Crystal record: Sr3CdV4O12 (P4/mmm)

The starting structure is that of Sr3CaFe4O12 (P4/mmm), with Fe replaced by V, and Ca replaced by Cd.

VASP relaxed the atoms and the lattice in PBE+U, with PBE PAW potentials (O, V_pv, Sr_sv, Cd), a 520 eV cutoff, Gaussian smearing of 0.05 eV, U = 3.25 eV on V d and 4×4×3 k-points along the computed cell's own vectors. r2SCAN was run once at that geometry, with no U, from the same starting spins. The spins are collinear and spin–orbit coupling is left out, so no moment has an orbital part. An atom's moment is the part within a sphere round it, so the atoms' moments needn't add up to the cell's. In a test, such moments on V to Ni lay typically 0.2 to 0.4 μB from measured ordered moments. In a test, a search of spin orders like the one below ended with antiparallel spins for three in four known antiferromagnets, and with parallel ones for seven in eight ferromagnets.

Computing times, on virtual CPUs of a shared Intel Xeon server
Method | k-points | Work | Runs | Total CPU time
PBE+U (VASP) | 4×4×3 | 1 cell of 20 atoms, relaxed | 41 | 34 h
r2SCAN (VASP) | 4×4×3 | 1 cell of 20 atoms, fixed geometry | 1 | 26 min
A total includes any relaxation, mostly from another method's geometry, and further runs for band edges, spin states, other properties or references, whose cells and meshes can differ.

A machine-learned potential finds that the relaxed structure, once disturbed, distorts and gains about 31 meV per atom or more. The PBE+U formation energy is against the pure elements, each relaxed by the same method but with no U on V. It includes the fitted corrections of Wang et al. (2021) that the Materials Project uses: −0.687 eV for each O and −1.700 eV for each V. In a test on known compounds, such values lay typically 0.05 eV per atom from measured enthalpies, and over 0.18 in one case of ten. It doesn't show whether the crystal is stable against other compounds.

The crystal is tetragonal (P4/mmm). Its 20-atom cell in JSON:
{"lattice_angstrom": [[5.599, 0.0, 0.0], [0.0, 5.599, 0.0], [0.0, 0.0, 7.5836]], "species": ["O", "O", "O", "O", "O", "O", "O", "O", "O", "O", "O", "O", "V", "V", "V", "V", "Sr", "Sr", "Sr", "Cd"], "fractional": [[0.7508, 0.2492, 0.7476], [0.2492, 0.7508, 0.7476], [0.7508, 0.2492, 0.2524], [0.2492, 0.7508, 0.2524], [0.5, 0.0, 0.0], [0.0, 0.5, 0.0], [0.5, 0.0, 0.5], [0.0, 0.5, 0.5], [0.7508, 0.7508, 0.7476], [0.2492, 0.2492, 0.7476], [0.7508, 0.7508, 0.2524], [0.2492, 0.2492, 0.2524], [0.5, 0.0, 0.7479], [0.0, 0.5, 0.7479], [0.5, 0.0, 0.2521], [0.0, 0.5, 0.2521], [0.0, 0.0, 0.0], [0.5, 0.5, 0.0], [0.5, 0.5, 0.5], [0.0, 0.0, 0.5]]}

Spin moments in μB, in the same order of atoms:
PBE+U: 0.00 0.00 0.00 0.00 0.00 0.00 0.00 0.00 0.00 0.00 0.00 0.00 0.96 −0.96 −0.96 0.96 0.00 0.00 0.00 0.00
r2SCAN: 0.00 0.00 0.00 0.00 0.00 0.00 0.00 0.00 0.00 0.00 0.00 0.00 0.74 −0.74 −0.74 0.74 0.00 0.00 0.00 0.00

Property | Method and value
Net spin moment of the 20-atom cell | PBE+U gives 0.00 μB, r2SCAN gives 0.00 μB
Formation energy | PBE+U gives −2.646 eV/atom
Volume | PBE+U gives 11.89 Å³ per atom

In PBE+U the state given has antiparallel spins that cancel, and a gap at the computed k-points. Its spins started with sizes of 3 μB on V. The crystal was first relaxed from a start with parallel spins, and two other patterns of signs were then tried at that geometry. The lower lay 36 meV per atom of V below the first state, so it was relaxed in its turn and is the one given. The first had parallel spins, with a net moment of 4.00 μB for this cell. An order that wasn't tried may lie lower. The relaxation kept the symmetry of the atoms and their starting spins. Any distortions of under 0.02 Å were then averaged out.